Computed properties of K3AuSeS (R3c)

This crystal was derived from K3AuSe2 (R-3c) by replacing 50% of the Se by S in an ordered pattern.

How was it computed?
The geometry is from r2SCAN (500 eV cutoff) under symmetry constraints. Single-point runs followed with the hybrid HSE06. Values from PBEsol and the machine-learned potential PET-OMAD-S follow a separate relaxation.

Computing times, on virtual CPUs of a shared AMD EPYC server
Method | k-points | One run
r2SCAN | 4×4×4 | 72 s on 1 CPU
PBEsol | 4×4×4 | 37 s on 1 CPU
r2SCAN+D3(BJ)-ATM | 4×4×4 | 41 s on 1 CPU
HSE06 | 2×2×2 | 45 s on 1 CPU
DSH | 2×2×2 | 85 s on 1 CPU
PET-OMAD-S | n/a | under 1 s on 1 CPU
One run is the wall time to compute the 12-atom cell from scratch, at fixed geometry with those k-points, plus any analysis of its bands, orbitals and charges, which differs between methods. One run of DSH leaves out the run for its permittivity.

The formation energy's elemental references include the S8 molecule.

Where are the atoms?
Trigonal, R3c (No. 161, hexagonal axes), with a = 8.772 Å, c = 17.957 Å
K 18b (0.0083, 0.2906, 0.2479)
S 6a (0, 0, 0.1333)
Se 6a (0, 0, 0.3688)
Au 6a (0, 0, 0.0042)

What does the calculation predict?
Band gap (eV): r2SCAN gives 2.69, HSE06 gives 3.27, PBEsol gives 2.30
Formation energy (eV/atom): r2SCAN gives −1.137, PBEsol gives −0.953, PET-OMAD-S gives −0.950
Volume per atom (Å³): r2SCAN gives 33.24, PBEsol gives 32.49, PET-OMAD-S gives 32.44
Mean static permittivity: r2SCAN gives 6.3, PBEsol gives 6.9
Bulk modulus (GPa): PBEsol gives 20, PET-OMAD-S gives 19
Harmonic-mean electron mass (m_e): r2SCAN gives 0.468, PBEsol gives 0.449
Mean electronic permittivity: r2SCAN gives 3.43, PBEsol gives 3.73
Shear modulus (GPa): PBEsol gives 9, PET-OMAD-S gives 8

In r2SCAN the gap is indirect; the valence edge is mainly S p and Se p. The hybrid DSH in a DFT program disagrees on the band gap, giving 4.50 eV.

What is known of its stability?
At 0 K, r2SCAN finds no imaginary vibration at the zone centre.